Relaxed structures: Ta3C2

Films of Ta3C2 with (10-11) faces were cut to different thicknesses. Each has the bulk's composition, and bare surfaces. The in-plane lattice was held at the bulk's, and all atoms relaxed.

The (10-11) surface of Ta3C2 (R-3c), 4.5 Å film, relaxed in r2SCAN (VASP):
10
Lattice="5.8914 -0.0087 0 -2.5188 4.8393 0 0 0 16.7967" pbc="T T F"
Ta 3.199 0.469 6.803
C 2.371 4.162 6.778
Ta -1.661 3.481 7.3
C 1.341 0.728 7.725
Ta 1.484 2.804 8.191
Ta 5.27 0.712 8.606
C -0.478 2.797 9.071
Ta 2.524 0.044 9.496
Ta 3.555 3.047 9.994
C 1.864 4.192 10.019

The (10-11) surface of Ta3C2 (R-3c), 4.5 Å film, relaxed in PBEsol (Quantum ESPRESSO):
10
Lattice="5.8633 -0.0002 0 -2.4999 4.8028 0 0 0 16.7967" pbc="T T F"
Ta 3.187 0.492 6.802
C 2.376 4.156 6.805
Ta -1.632 3.437 7.315
C 1.329 0.715 7.71
Ta 1.479 2.786 8.186
Ta 5.248 0.715 8.611
C -0.466 2.787 9.087
Ta 2.496 0.065 9.482
Ta 3.54 3.009 9.994
C 1.851 4.148 9.992

The (10-11) surface of Ta3C2 (R-3c), 6.7 Å film, relaxed in r2SCAN (VASP):
15
Lattice="5.8914 -0.0087 0 -2.5188 4.8393 0 0 0 19.035" pbc="T T F"
Ta 3.214 0.531 6.704
C 2.386 4.246 6.814
Ta -1.611 3.478 7.354
C 1.329 0.729 7.62
Ta 1.474 2.807 8.094
Ta 5.246 0.707 8.672
C -0.507 2.819 9.061
Ta 2.361 0.116 9.518
C 1.792 4.016 9.974
Ta 3.595 2.923 10.363
Ta 0.667 2.387 10.941
C 2.451 1.313 11.415
Ta 4.405 0.459 11.681
C -1.036 2.465 12.221
Ta -0.987 4.494 12.331

The (10-11) surface of Ta3C2 (R-3c), 6.7 Å film, relaxed in PBEsol (Quantum ESPRESSO):
15
Lattice="5.8633 -0.0002 0 -2.4999 4.8028 0 0 0 19.035" pbc="T T F"
Ta 3.199 0.545 6.713
C 2.388 4.23 6.841
Ta -1.576 3.444 7.37
C 1.319 0.72 7.621
Ta 1.47 2.791 8.103
Ta 5.231 0.71 8.672
C -0.499 2.803 9.082
Ta 2.346 0.127 9.518
C 1.785 3.992 9.953
Ta 3.577 2.901 10.363
Ta 0.666 2.372 10.932
C 2.449 1.308 11.414
Ta 4.378 0.439 11.666
C -1.039 2.446 12.194
Ta -0.986 4.47 12.322
